Relaxed structures: ZrNb2N3

One point defect at a time was put into ZrNb2N3: Zr vacancy; Nb-on-Zr antisite; Zr-on-Nb antisite (site 2 of 2). The perfect cell has 48 atoms. Its lattice was held, and the atoms relaxed.

A neutral Zr vacancy in ZrNb2N3 (R32), 48-atom cell, relaxed in r2SCAN:
{"group": "R3", "cell": {"a": 10.503, "c": 16.698}, "sites": [["N", "9b", 0.0004, 0.1641, 0.0861], ["N", "9b", 0.0008, 0.1646, 0.9149], ["N", "9b", 0.0011, 0.6649, 0.0855], ["N", "9b", 0.0035, 0.1742, 0.2464], ["N", "9b", 0.0037, 0.1741, 0.4198], ["N", "9b", 0.0041, 0.6707, 0.2478], ["N", "9b", 0.1674, 0.4987, 0.419], ["N", "9b", 0.1675, 0.4989, 0.2471], ["Nb", "3a", 0, 0, 0], ["Nb", "9b", 0.0006, 0.8352, 0.1691], ["Nb", "9b", 0.0013, 0.3341, 0.5], ["Nb", "9b", 0.0045, 0.4959, 0.9999], ["Nb", "9b", 0.1656, 0.1649, 0.4972], ["Nb", "9b", 0.1661, 0.6672, 0.5002], ["Zr", "3a", 0, 0, 0.6665], ["Zr", "9b", 0.165, 0.8311, 0.6668], ["Zr", "9b", 0.1683, 0.3415, 0.0001]]}

A neutral Zr vacancy in ZrNb2N3 (R32), 48-atom cell, relaxed in PBEsol:
{"group": "R3", "cell": {"a": 10.446, "c": 16.52}, "sites": [["N", "9b", 0.0004, 0.6644, 0.0855], ["N", "9b", 0.0007, 0.164, 0.0861], ["N", "9b", 0.0009, 0.1644, 0.915], ["N", "9b", 0.0036, 0.1732, 0.2464], ["N", "9b", 0.0038, 0.1732, 0.4199], ["N", "9b", 0.0044, 0.6702, 0.2477], ["N", "9b", 0.1675, 0.4986, 0.2471], ["N", "9b", 0.1675, 0.4984, 0.419], ["Nb", "3a", 0, 0, 0.0001], ["Nb", "9b", 0.0002, 0.8348, 0.169], ["Nb", "9b", 0.0012, 0.3341, 0.5], ["Nb", "9b", 0.0053, 0.4981, 0.9999], ["Nb", "9b", 0.1656, 0.1649, 0.4973], ["Nb", "9b", 0.1662, 0.667, 0.5003], ["Zr", "3a", 0, 0, 0.6664], ["Zr", "9b", 0.1658, 0.832, 0.6667], ["Zr", "9b", 0.1693, 0.3422, 0.0001]]}

A neutral Nb-on-Zr antisite in ZrNb2N3 (R32), 48-atom cell, relaxed in r2SCAN:
{"group": "R3", "cell": {"a": 10.503, "c": 16.698}, "sites": [["N", "9b", 0.0003, 0.6645, 0.914], ["N", "9b", 0.0003, 0.165, 0.086], ["N", "9b", 0.0004, 0.6645, 0.086], ["N", "9b", 0.0005, 0.1652, 0.9139], ["N", "9b", 0.0021, 0.1656, 0.4185], ["N", "9b", 0.0021, 0.1656, 0.2482], ["N", "9b", 0.1665, 0.4971, 0.4192], ["N", "9b", 0.1668, 0.4972, 0.2475], ["Nb", "3a", 0, 0, 0.3334], ["Nb", "3a", 0, 0, 0.9998], ["Nb", "9b", 0.0003, 0.8334, 0.5002], ["Nb", "9b", 0.0003, 0.3335, 0.1667], ["Nb", "9b", 0.0003, 0.8338, 0.1664], ["Nb", "9b", 0.0035, 0.5012, 0], ["Nb", "9b", 0.1666, 0.1663, 0.8333], ["Zr", "3a", 0, 0, 0.6667], ["Zr", "9b", 0.1664, 0.3334, 0.6667], ["Zr", "9b", 0.1678, 0.8319, 0.9999]]}

A neutral Nb-on-Zr antisite in ZrNb2N3 (R32), 48-atom cell, relaxed in PBEsol:
{"group": "R3", "cell": {"a": 10.446, "c": 16.52}, "sites": [["N", "9b", 0.0001, 0.6642, 0.9141], ["N", "9b", 0.0003, 0.6642, 0.0859], ["N", "9b", 0.0004, 0.1648, 0.0859], ["N", "9b", 0.0004, 0.165, 0.914], ["N", "9b", 0.0023, 0.1657, 0.4183], ["N", "9b", 0.0024, 0.1657, 0.2484], ["N", "9b", 0.1664, 0.4967, 0.4192], ["N", "9b", 0.1668, 0.4969, 0.2475], ["Nb", "3a", 0, 0, 0.3334], ["Nb", "3a", 0, 0, 0.9999], ["Nb", "9b", 0.0001, 0.3337, 0.8334], ["Nb", "9b", 0.0001, 0.8336, 0.1665], ["Nb", "9b", 0.0003, 0.8335, 0.5002], ["Nb", "9b", 0.003, 0.5012, 0], ["Nb", "9b", 0.1666, 0.1665, "5/6"], ["Zr", "3a", 0, 0, 0.6667], ["Zr", "9b", 0.1664, 0.3334, 0.6667], ["Zr", "9b", 0.1676, 0.832, 0]]}

A neutral Zr-on-Nb antisite (site 2 of 2) in ZrNb2N3 (R32), 48-atom cell, relaxed in r2SCAN:
{"group": "R32", "cell": {"a": 10.503, "c": 16.698}, "sites": [["N", "18f", 0, 0.1671, 0.9136], ["N", "18f", 0.0002, 0.6646, 0.9139], ["N", "18f", 0.0024, 0.1684, 0.2471], ["N", "18f", 0.0025, 0.1685, 0.4195], ["Nb", "9d", 0, 0.5009, 0], ["Nb", "9e", 0, 0.3331, 0.5], ["Nb", "9e", 0, 0.8328, 0.5], ["Nb", "18f", 0.0002, 0.8333, 0.1663], ["Zr", "3a", 0, 0, 0], ["Zr", "6c", 0, 0, 0.3335], ["Zr", "18f", 0.0037, 0.5011, 0.3334]]}

A neutral Zr-on-Nb antisite (site 2 of 2) in ZrNb2N3 (R32), 48-atom cell, relaxed in PBEsol:
{"group": "R32", "cell": {"a": 10.446, "c": 16.52}, "sites": [["N", "18f", 0, 0.1671, 0.0866], ["N", "18f", 0.0001, 0.6643, 0.914], ["N", "18f", 0.0028, 0.1688, 0.2473], ["N", "18f", 0.0028, 0.1688, 0.4194], ["Nb", "9d", 0, 0.5006, 0], ["Nb", "9e", 0, 0.3331, 0.5], ["Nb", "9e", 0, 0.8331, 0.5], ["Nb", "18f", 0, 0.8332, 0.8336], ["Zr", "3a", 0, 0, 0], ["Zr", "6c", 0, 0, 0.3335], ["Zr", "18f", 0.0029, 0.5009, 0.3333]]}
